Computed properties of KAlSTe (I212121)

KAlSTe was derived from AgAlSTe (I212121) by replacing Ag by K.

Structure relaxed by PBEsol in the program VASP. Also run on that structure: the hybrid HSE06 (VASP) and r2SCAN (GPAW). Relaxed separately: the machine-learned potential PET-OMat-S.

Computing times, on virtual CPUs of a shared Intel Xeon server
Method | k-points | One run
PBEsol (VASP) | 6×6×6 | not given
r2SCAN (GPAW) | 6×6×6 | 3.1 min on 6 CPUs
M11 (VASP) | 3×3×3 | not given
HSE06 (VASP) | 3×3×3 | not given
PET-OMat-S | n/a | under 1 s on 1 CPU
One run is the wall time to compute the 8-atom cell from scratch, at fixed geometry with those k-points, plus any analysis of its bands, orbitals and charges, which differs between methods. Semilocal runs correct the energies, forces and stresses of HSE06 (VASP) for a coarse k-mesh, and a single run's time leaves them out.

The cell's proportions changed by 45% as it relaxed. Spin-orbit coupling is left out of the properties listed below, though the crystal holds Te. The formation energy's elemental references include the S8 molecule. The HSE06 k-mesh is coarse, which can put its gap about 0.05 eV off.

Band gap (eV): PBEsol gives 2.83, HSE06 gives 3.86, r2SCAN gives 3.54
Formation energy (eV/atom): PBEsol gives −0.962, PET-OMat-S gives −0.996
Volume per atom (Å³): PBEsol gives 30.23, PET-OMat-S gives 31.89
Bulk modulus (GPa): PET-OMat-S gives 24
Harmonic-mean electron mass (m_e): PBEsol gives 0.278, HSE06 gives 0.292, r2SCAN gives 0.325

In PBEsol the gap is direct; the valence edge is mainly Te p and S p; the conduction edge is mainly Al s, S s and Te s. M11 typically makes a semiconductor's gap 4.2 eV too wide. The hybrid M11 in the program VASP disagrees on the band gap, giving 8.24 eV.

At 0 K, PET-OMat-S finds no imaginary vibration in a supercell of 64 atoms.

The crystal is orthorhombic (I212121). Its primitive cell in POSCAR format:
KAlSTe
1.0
-3.472 3.7213 4.6801
3.472 -3.7213 4.6801
3.472 3.7213 -4.6801
Al S K Te
2 2 2 2
Direct
0.355 0.605 0.75
0.145 0.895 0.25
0.104 0.25 0.354
0.396 0.75 0.146
0.8176 0.0676 0.75
0.6824 0.4324 0.25
0.75 0.5698 0.8198
0.25 0.9302 0.6802

K has 2 S at 3.22 and 2 Te at 3.36 Å; Al has 2 S at 2.27 and 2 Te at 2.62 Å.